Relaxed structures: Hg2STe

Films of Hg2STe with (11-20) faces were cut to different thicknesses. Each has the bulk's composition, and bare surfaces. Indices refer to the conventional cell of the ordered crystal (R3m). On the cubic axes of the simpler crystal in which S and Te aren't told apart, (11-20) is of the type {110}. The in-plane lattice was held at the bulk's, and all atoms relaxed.

The (11-20) surface of Hg2STe (R3m), 4.4 Å film, relaxed in r2SCAN (VASP):
8
Lattice="7.688 -0.0049 0 -2.5451 7.2338 0 0 0 15.1921" pbc="T T F"
Te 6.244 0.993 6.073
S 1.081 4.683 6.519
Hg 1.424 7.11 7.214
Hg -1.022 3.482 7.254
Hg -2.294 7.099 7.938
Hg 2.696 3.493 7.978
S 2.354 1.066 8.673
Te 4.971 4.61 9.119

The (11-20) surface of Hg2STe (R3m), 4.4 Å film, relaxed in LDA (CP2K):
8
Lattice="7.5715 0.0048 0 -2.4975 7.0985 0 0 0 15.1921" pbc="T T F"
Te 6.142 0.979 6.093
S 1.08 4.598 6.497
Hg -0.988 3.438 7.242
Hg 1.397 6.965 7.23
Hg 2.645 3.415 7.962
Hg -2.237 6.987 7.951
S 2.329 1.049 8.695
Te 4.894 4.529 9.099

The (11-20) surface of Hg2STe (R3m), 6.6 Å film, relaxed in r2SCAN (VASP):
12
Lattice="7.688 -0.0049 0 -2.5451 7.2338 0 0 0 17.3842" pbc="T T F"
Te 6.396 0.83 6.152
S 1.248 4.621 6.501
Hg -0.922 3.464 6.86
Hg 1.406 7.09 7.043
Hg 7.514 0.218 8.692
S 2.378 1.031 8.692
Hg 2.282 3.716 8.692
Te 4.987 4.59 8.692
Hg 1.406 7.09 10.341
Hg -0.922 3.464 10.525
S 1.248 4.621 10.883
Te 6.396 0.83 11.232

The (11-20) surface of Hg2STe (R3m), 6.6 Å film, relaxed in LDA (CP2K):
12
Lattice="7.5715 0.0048 0 -2.4975 7.0985 0 0 0 17.3842" pbc="T T F"
Te 6.296 0.815 6.189
S 1.255 4.537 6.525
Hg -0.887 3.409 6.904
Hg 1.382 6.957 7.098
Hg 7.419 0.223 8.692
S 2.318 1.034 8.692
Hg 2.233 3.638 8.692
Te 4.901 4.514 8.692
Hg 1.382 6.957 10.286
Hg -0.887 3.409 10.481
S 1.255 4.537 10.859
Te 6.296 0.815 11.195

The (11-20) surface of Hg2STe (R3m), 8.8 Å film, relaxed in r2SCAN (VASP):
16
Lattice="7.688 -0.0049 0 -2.5451 7.2338 0 0 0 19.5763" pbc="T T F"
Te 6.257 0.952 5.979
S 1.148 4.665 6.517
Hg -0.996 3.462 7.099
Hg 1.464 7.104 7.22
Hg 0.164 0.024 8.04
Hg 2.55 3.481 8.191
S 2.406 1.003 8.777
Te 5.009 4.61 8.953
Te 6.281 0.994 10.623
S 1.133 4.619 10.799
Hg 1.277 7.098 11.385
Hg -1.109 3.641 11.536
Hg 2.736 3.487 12.357
Hg -2.268 7.078 12.477
S 2.42 1.048 13.06
Te 4.985 4.569 13.598

The (11-20) surface of Hg2STe (R3m), 8.8 Å film, relaxed in LDA (CP2K):
16
Lattice="7.5715 0.0048 0 -2.4975 7.0985 0 0 0 19.5763" pbc="T T F"
Te 6.186 0.896 6.055
S 1.192 4.552 6.601
Hg -0.93 3.382 7.105
Hg 1.445 6.952 7.275
Hg 0.096 0.106 8.242
Hg 2.418 3.481 8.465
S 2.391 0.972 8.853
Te 4.961 4.521 8.942
Te 6.21 0.971 10.634
S 1.142 4.521 10.723
Hg 1.169 7.03 11.112
Hg -1.152 3.656 11.335
Hg 2.693 3.403 12.301
Hg -2.179 6.931 12.471
S 2.441 1.003 12.976
Te 4.938 4.445 13.522
